InBPSb (R3m)

InBPSb was derived from InGaPSb (R3m; itself made from InP by substitution) by replacing Ga by B.

Method
PBE: plane-wave DFT, gave the structure
r2SCAN0: hybrid DFT, at the PBE geometry
PET-OMat-S: machine-learned potential, relaxed for itself

Computing times, on virtual CPUs of a shared Intel Xeon (Granite Rapids) server
Method | k-points | One run
PBE | 8×8×8 | 45 s on 1 CPU
r2SCAN | 8×8×8 | 26 s on 1 CPU
r2SCAN0 | 5×5×5 | 3.5 min on 1 CPU
PET-OMat-S | n/a | under 1 s on 1 CPU
One run is the wall time to compute the 4-atom cell from scratch, at fixed geometry with those k-points, plus any analysis of its bands, orbitals and charges, which differs between methods.

The formation energy's elemental references include orthorhombic P. The hardness isn't simulated, but is estimated as 0.151 times the shear modulus, by Teter's empirical rule. In tests on known covalent crystals, that was typically within 20% of the measured hardness, and at times 50% off. It leaves out the hardening of real samples by alloying, dopants and other defects.

Structure
The crystal is trigonal (R3m). Its primitive cell in extended XYZ format, in Å:
4
Lattice="-3.9519 0 0 1.976 -3.4225 0 1.976 1.1408 6.6062" pbc="T T T"
P 1.976 -1.141 5.445
B 1.976 -1.141 3.484
In 0 -2.282 6.499
Sb 0 0 2.739

In has 3 P at 2.51 and 1 Sb at 2.85 Å; B has 1 P at 1.96 and 3 Sb at 2.40 Å.

Properties
Property | Method and value
Band gap (eV) | PBE gives 0.49, r2SCAN0 gives 1.76
Formation energy (eV/atom) | PBE gives 0.114, PET-OMat-S gives 0.108
Volume per atom (Å³) | PBE gives 22.34, PET-OMat-S gives 22.29
Bulk modulus (GPa) | PBE gives 69, PET-OMat-S gives 68
Vickers hardness estimate (GPa) | PBE gives 6.7, PET-OMat-S gives 6.3
Harmonic-mean hole mass (m_e) | PBE gives 0.13

In PBE the gap is nearly direct; the valence edge is mainly P p and Sb p.

Stability
At 0 K, PBE finds no imaginary vibration at the zone centre. In PBE it is unstable against its elements.